Relaxed structures: TiNbNi2Zn2

In TiNbNi2Zn2, every Nb atom was replaced by Mo or W. Each began in the structure of TiNbNi2Zn2, and the atoms and the lattice relaxed within its symmetry.

TiNbNi2Zn2 (P-3m1), relaxed in AM05 (VASP):
{"group": "P-3m1", "cell": {"a": 4.236, "c": 5.092}, "sites": [["Nb", "1b", 0, 0, 0.5], ["Ni", "2d", "1/3", "2/3", 0.2537], ["Ti", "1a", 0, 0, 0], ["Zn", "2d", "1/3", "2/3", 0.7577]]}

TiNbNi2Zn2 (P-3m1), relaxed in MS0 (VASP):
{"group": "P-3m1", "cell": {"a": 4.232, "c": 5.12}, "sites": [["Nb", "1b", 0, 0, 0.5], ["Ni", "2d", "1/3", "2/3", 0.2516], ["Ti", "1a", 0, 0, 0], ["Zn", "2d", "1/3", "2/3", 0.7559]]}

TiNbNi2Zn2 (P-3m1), relaxed in HSE06 (our DFT code):
{"group": "P-3m1", "cell": {"a": 4.288, "c": 5.074}, "sites": [["Nb", "1b", 0, 0, 0.5], ["Ni", "2d", "1/3", "2/3", 0.2554], ["Ti", "1a", 0, 0, 0], ["Zn", "2d", "1/3", "2/3", 0.7575]]}

TiNbNi2Zn2 (P-3m1), relaxed in HSEsol+SOC (our DFT code):
{"group": "P-3m1", "cell": {"a": 4.242, "c": 5.027}, "sites": [["Nb", "1b", 0, 0, 0.5], ["Ni", "2d", "1/3", "2/3", 0.255], ["Ti", "1a", 0, 0, 0], ["Zn", "2d", "1/3", "2/3", 0.7578]]}

TiMoNi2Zn2 (P-3m1), relaxed in PBEsol (our DFT code):
{"group": "P-3m1", "cell": {"a": 4.203, "c": 4.999}, "sites": [["Mo", "1b", 0, 0, 0.5], ["Ni", "2d", "1/3", "2/3", 0.2531], ["Ti", "1a", 0, 0, 0], ["Zn", "2d", "1/3", "2/3", 0.7485]]}

TiMoNi2Zn2 (P-3m1), relaxed in HSE06 (our DFT code):
{"group": "P-3m1", "cell": {"a": 4.254, "c": 4.976}, "sites": [["Mo", "1b", 0, 0, 0.5], ["Ni", "2d", "1/3", "2/3", 0.2515], ["Ti", "1a", 0, 0, 0], ["Zn", "2d", "1/3", "2/3", 0.7458]]}

TiMoNi2Zn2 (P-3m1), relaxed in HSEsol+SOC (our DFT code):
{"group": "P-3m1", "cell": {"a": 4.209, "c": 4.934}, "sites": [["Mo", "1b", 0, 0, 0.5], ["Ni", "2d", "1/3", "2/3", 0.2515], ["Ti", "1a", 0, 0, 0], ["Zn", "2d", "1/3", "2/3", 0.7464]]}

TiWNi2Zn2 (P-3m1), relaxed in PBEsol (our DFT code):
{"group": "P-3m1", "cell": {"a": 4.193, "c": 5.045}, "sites": [["Ni", "2d", "1/3", "2/3", 0.2671], ["Ti", "1a", 0, 0, 0], ["W", "1b", 0, 0, 0.5], ["Zn", "2d", "1/3", "2/3", 0.7593]]}

TiWNi2Zn2 (P-3m1), relaxed in AM05 (VASP):
{"group": "P-3m1", "cell": {"a": 4.192, "c": 5.032}, "sites": [["Ni", "2d", "1/3", "2/3", 0.2675], ["Ti", "1a", 0, 0, 0], ["W", "1b", 0, 0, 0.5], ["Zn", "2d", "1/3", "2/3", 0.7591]]}

TiWNi2Zn2 (P-3m1), relaxed in MS0 (VASP):
{"group": "P-3m1", "cell": {"a": 4.187, "c": 5.067}, "sites": [["Ni", "2d", "1/3", "2/3", 0.266], ["Ti", "1a", 0, 0, 0], ["W", "1b", 0, 0, 0.5], ["Zn", "2d", "1/3", "2/3", 0.7557]]}

TiWNi2Zn2 (P-3m1), relaxed in r2SCAN+rVV10 (our DFT code):
{"group": "P-3m1", "cell": {"a": 4.197, "c": 5.054}, "sites": [["Ni", "2d", "1/3", "2/3", 0.2689], ["Ti", "1a", 0, 0, 0], ["W", "1b", 0, 0, 0.5], ["Zn", "2d", "1/3", "2/3", 0.7604]]}

TiWNi2Zn2 (P-3m1), relaxed in HSE06 (our DFT code):
{"group": "P-3m1", "cell": {"a": 4.246, "c": 5.019}, "sites": [["Ni", "2d", "1/3", "2/3", 0.265], ["Ti", "1a", 0, 0, 0], ["W", "1b", 0, 0, 0.5], ["Zn", "2d", "1/3", "2/3", 0.7563]]}

TiWNi2Zn2 (P-3m1), relaxed in HSEsol+SOC (our DFT code):
{"group": "P-3m1", "cell": {"a": 4.2, "c": 4.979}, "sites": [["Ni", "2d", "1/3", "2/3", 0.2651], ["Ti", "1a", 0, 0, 0], ["W", "1b", 0, 0, 0.5], ["Zn", "2d", "1/3", "2/3", 0.7571]]}
